Relaxed structures: TaNi2Al5

In TaNi2Al5, every Ni atom was replaced by Co, Cu, Ru or Pt. Each began in the structure of TaNi2Al5, and the atoms and the lattice relaxed within its symmetry.

TaNi2Al5 (I4/mmm), relaxed in PBEsol:
{"group": "I4/mmm", "cell": {"a": 3.933, "c": 14.168}, "sites": [["Al", "2b", 0, 0, 0.5], ["Al", "8g", 0, 0.5, 0.1457], ["Ni", "4e", 0, 0, 0.2438], ["Ta", "2a", 0, 0, 0]]}

TaNi2Al5 (I4/mmm), relaxed in r2SCAN+rVV10:
{"group": "I4/mmm", "cell": {"a": 3.931, "c": 14.135}, "sites": [["Al", "2b", 0, 0, 0.5], ["Al", "8g", 0, 0.5, 0.1459], ["Ni", "4e", 0, 0, 0.2435], ["Ta", "2a", 0, 0, 0]]}

TaNi2Al5 (I4/mmm), relaxed in HISS:
{"group": "I4/mmm", "cell": {"a": 3.937, "c": 14.079}, "sites": [["Al", "2b", 0, 0, 0.5], ["Al", "8g", 0, 0.5, 0.1471], ["Ni", "4e", 0, 0, 0.2415], ["Ta", "2a", 0, 0, 0]]}

TaNi2Al5 (I4/mmm), relaxed in HSE06:
{"group": "I4/mmm", "cell": {"a": 3.947, "c": 14.147}, "sites": [["Al", "2b", 0, 0, 0.5], ["Al", "8g", 0, 0.5, 0.1467], ["Ni", "4e", 0, 0, 0.2422], ["Ta", "2a", 0, 0, 0]]}

TaCo2Al5 (I4/mmm), relaxed in PBEsol:
{"group": "I4/mmm", "cell": {"a": 3.888, "c": 14.248}, "sites": [["Al", "2b", 0, 0, 0.5], ["Al", "8g", 0, 0.5, 0.1472], ["Co", "4e", 0, 0, 0.2436], ["Ta", "2a", 0, 0, 0]]}

TaCo2Al5 (I4/mmm), relaxed in r2SCAN+rVV10:
{"group": "I4/mmm", "cell": {"a": 3.886, "c": 14.211}, "sites": [["Al", "2b", 0, 0, 0.5], ["Al", "8g", 0, 0.5, 0.1472], ["Co", "4e", 0, 0, 0.2438], ["Ta", "2a", 0, 0, 0]]}

TaCo2Al5 (I4/mmm), relaxed in HISS:
{"group": "I4/mmm", "cell": {"a": 3.874, "c": 14.146}, "sites": [["Al", "2b", 0, 0, 0.5], ["Al", "8g", 0, 0.5, 0.149], ["Co", "4e", 0, 0, 0.2434], ["Ta", "2a", 0, 0, 0]]}

TaCo2Al5 (I4/mmm), relaxed in HSE06:
{"group": "I4/mmm", "cell": {"a": 3.884, "c": 14.237}, "sites": [["Al", "2b", 0, 0, 0.5], ["Al", "8g", 0, 0.5, 0.1483], ["Co", "4e", 0, 0, 0.2436], ["Ta", "2a", 0, 0, 0]]}

TaCu2Al5 (I4/mmm), relaxed in PBEsol:
{"group": "I4/mmm", "cell": {"a": 3.877, "c": 15.269}, "sites": [["Al", "2b", 0, 0, 0.5], ["Al", "8g", 0, 0.5, 0.1374], ["Cu", "4e", 0, 0, 0.2546], ["Ta", "2a", 0, 0, 0]]}

TaCu2Al5 (I4/mmm), relaxed in r2SCAN+rVV10:
{"group": "I4/mmm", "cell": {"a": 3.889, "c": 15.109}, "sites": [["Al", "2b", 0, 0, 0.5], ["Al", "8g", 0, 0.5, 0.1379], ["Cu", "4e", 0, 0, 0.2535], ["Ta", "2a", 0, 0, 0]]}

TaCu2Al5 (I4/mmm), relaxed in HISS:
{"group": "I4/mmm", "cell": {"a": 3.846, "c": 15.659}, "sites": [["Al", "2b", 0, 0, 0.5], ["Al", "8g", 0, 0.5, 0.1353], ["Cu", "4e", 0, 0, 0.257], ["Ta", "2a", 0, 0, 0]]}

TaCu2Al5 (I4/mmm), relaxed in HSE06:
{"group": "I4/mmm", "cell": {"a": 3.856, "c": 15.716}, "sites": [["Al", "2b", 0, 0, 0.5], ["Al", "8g", 0, 0.5, 0.1353], ["Cu", "4e", 0, 0, 0.2573], ["Ta", "2a", 0, 0, 0]]}

TaRu2Al5 (I4/mmm), relaxed in PBEsol:
{"group": "I4/mmm", "cell": {"a": 4.109, "c": 13.968}, "sites": [["Al", "2b", 0, 0, 0.5], ["Al", "8g", 0, 0.5, 0.1437], ["Ru", "4e", 0, 0, 0.2393], ["Ta", "2a", 0, 0, 0]]}

TaRu2Al5 (I4/mmm), relaxed in r2SCAN+rVV10:
{"group": "I4/mmm", "cell": {"a": 4.117, "c": 13.898}, "sites": [["Al", "2b", 0, 0, 0.5], ["Al", "8g", 0, 0.5, 0.144], ["Ru", "4e", 0, 0, 0.2394], ["Ta", "2a", 0, 0, 0]]}

TaRu2Al5 (I4/mmm), relaxed in HISS:
{"group": "I4/mmm", "cell": {"a": 4.108, "c": 13.916}, "sites": [["Al", "2b", 0, 0, 0.5], ["Al", "8g", 0, 0.5, 0.1465], ["Ru", "4e", 0, 0, 0.2393], ["Ta", "2a", 0, 0, 0]]}

TaRu2Al5 (I4/mmm), relaxed in HSE06:
{"group": "I4/mmm", "cell": {"a": 4.118, "c": 13.985}, "sites": [["Al", "2b", 0, 0, 0.5], ["Al", "8g", 0, 0.5, 0.146], ["Ru", "4e", 0, 0, 0.2387], ["Ta", "2a", 0, 0, 0]]}

TaPt2Al5 (I4/mmm), relaxed in PBEsol:
{"group": "I4/mmm", "cell": {"a": 3.93, "c": 15.726}, "sites": [["Al", "2b", 0, 0, 0.5], ["Al", "8g", 0, 0.5, 0.1325], ["Pt", "4e", 0, 0, 0.265], ["Ta", "2a", 0, 0, 0]]}

TaPt2Al5 (I4/mmm), relaxed in r2SCAN+rVV10:
{"group": "I4/mmm", "cell": {"a": 3.928, "c": 15.743}, "sites": [["Al", "2b", 0, 0, 0.5], ["Al", "8g", 0, 0.5, 0.1324], ["Pt", "4e", 0, 0, 0.2657], ["Ta", "2a", 0, 0, 0]]}

TaPt2Al5 (I4/mmm), relaxed in HISS:
{"group": "I4/mmm", "cell": {"a": 3.916, "c": 15.833}, "sites": [["Al", "2b", 0, 0, 0.5], ["Al", "8g", 0, 0.5, 0.1324], ["Pt", "4e", 0, 0, 0.2673], ["Ta", "2a", 0, 0, 0]]}

TaPt2Al5 (I4/mmm), relaxed in HSE06:
{"group": "I4/mmm", "cell": {"a": 3.926, "c": 15.903}, "sites": [["Al", "2b", 0, 0, 0.5], ["Al", "8g", 0, 0.5, 0.1321], ["Pt", "4e", 0, 0, 0.268], ["Ta", "2a", 0, 0, 0]]}

TaPt2Al5 (I4/mmm), held on the lattice of TaNi2Al5, relaxed in r2SCAN:
{"group": "I4/mmm", "cell": {"a": 3.939, "c": 14.16}, "sites": [["Al", "2b", 0, 0, 0.5], ["Al", "8g", 0, 0.5, 0.1328], ["Pt", "4e", 0, 0, 0.2428], ["Ta", "2a", 0, 0, 0]]}

TaPt2Al5 (I4/mmm), held on the lattice of TaNi2Al5, relaxed in PBEsol:
{"group": "I4/mmm", "cell": {"a": 3.933, "c": 14.168}, "sites": [["Al", "2b", 0, 0, 0.5], ["Al", "8g", 0, 0.5, 0.1325], ["Pt", "4e", 0, 0, 0.2433], ["Ta", "2a", 0, 0, 0]]}

TaPt2Al5 (I4/mmm), held on the lattice of TaNi2Al5, relaxed in r2SCAN+rVV10:
{"group": "I4/mmm", "cell": {"a": 3.931, "c": 14.136}, "sites": [["Al", "2b", 0, 0, 0.5], ["Al", "8g", 0, 0.5, 0.1327], ["Pt", "4e", 0, 0, 0.243], ["Ta", "2a", 0, 0, 0]]}

TaPt2Al5 (I4/mmm), held on the lattice of TaNi2Al5, relaxed in HISS:
{"group": "I4/mmm", "cell": {"a": 3.936, "c": 14.082}, "sites": [["Al", "2b", 0, 0, 0.5], ["Al", "8g", 0, 0.5, 0.1335], ["Pt", "4e", 0, 0, 0.2416], ["Ta", "2a", 0, 0, 0]]}

TaPt2Al5 (I4/mmm), held on the lattice of TaNi2Al5, relaxed in HSE06:
{"group": "I4/mmm", "cell": {"a": 3.947, "c": 14.148}, "sites": [["Al", "2b", 0, 0, 0.5], ["Al", "8g", 0, 0.5, 0.1334], ["Pt", "4e", 0, 0, 0.2421], ["Ta", "2a", 0, 0, 0]]}
